Crystal record: Pt3AgAu (Cm)

Pt3AgAu was built from Pt3Au2 (R-3m) by replacing 50% of the Au by Ag in an ordered pattern.

PBEsol: plane-wave DFT (VASP), gave the structure
PET-OMAD-S: machine-learned potential, relaxed for itself

Computing times, on virtual CPUs of a shared Intel Xeon server
Method | k-points | One run
PBEsol (VASP) | 8×8×3 | 3.2 min on 6 CPUs
r2SCAN (VASP) | 8×8×3 | 4.5 min on 8 CPUs
PET-OMAD-S | n/a | under 1 s on 1 CPU
One run is the wall time to compute the 15-atom cell from scratch, at fixed geometry with those k-points, plus any analysis of its bands, orbitals and charges, which differs between methods.

The density of states is a broadened average over interpolated bands, and can be 20% or more from the value at the Fermi level itself.

Property | Method and value
Formation energy (eV/atom) | PBEsol gives 0.000, PET-OMAD-S gives 0.008
Volume per atom (Å³) | PBEsol gives 15.60, PET-OMAD-S gives 15.60
Bulk modulus (GPa) | PET-OMAD-S gives 209
Density of states within 0.4 eV of E_F (states/eV per atom) | PBEsol gives 0.89

It has no band gap in PBEsol, and the states at the Fermi level are mainly Pt d.

At 0 K, PET-OMAD-S finds no imaginary vibration in a supercell of 60 atoms. Its PBEsol energy of mixing from Pt3Au2 and Pt3Ag2 in the R-3m structure is −9 meV/atom.

data_Pt3AgAu
_symmetry_space_group_name_H-M 'Cm'
_symmetry_Int_Tables_number 8
_cell_length_a 4.818
_cell_length_b 8.342
_cell_length_c 11.755
_cell_angle_alpha 90
_cell_angle_beta 97.95
_cell_angle_gamma 90
loop_
_atom_site_label
_atom_site_fract_x
_atom_site_fract_y
_atom_site_fract_z
Pt1 0.1669 0.1666 0.9995
Pt2 0.6657 0 0.9996
Pt3 0.8663 0 0.5982
Pt4 0.3656 0.1663 0.5986
Pt5 0.4674 0.333 0.4023
Pt6 0.4681 0 0.4019
Au1 0.068 0.3331 0.2011
Ag1 0.0674 0 0.2009
Au2 0.2651 0 0.7988
Ag2 0.2658 0.3335 0.7989